Relaxed structures: CsRbAgInBr6

In CsRbAgInBr6, every Br atom was replaced by F, Cl or I. Each began in the structure of CsRbAgInBr6, and the atoms and the lattice relaxed within its symmetry.

CsRbAgInCl6 (F-43m), relaxed in PBEsol (Quantum ESPRESSO):
{"group": "F-43m", "cell": {"a": 10.347}, "sites": [["Ag", "4b", 0, 0, 0.5], ["Cl", "24f", 0, 0, 0.2444], ["Cs", "4c", 0.25, 0.25, 0.25], ["In", "4a", 0, 0, 0], ["Rb", "4d", 0.25, 0.25, 0.75]]}

CsRbAgInCl6 (F-43m), held on the lattice of CsRbAgInBr6, relaxed in PBEsol (Quantum ESPRESSO):
{"group": "F-43m", "cell": {"a": 10.884}, "sites": [["Ag", "4b", 0, 0, 0.5], ["Cl", "24f", 0, 0, 0.2379], ["Cs", "4c", 0.25, 0.25, 0.25], ["In", "4a", 0, 0, 0], ["Rb", "4d", 0.25, 0.25, 0.75]]}
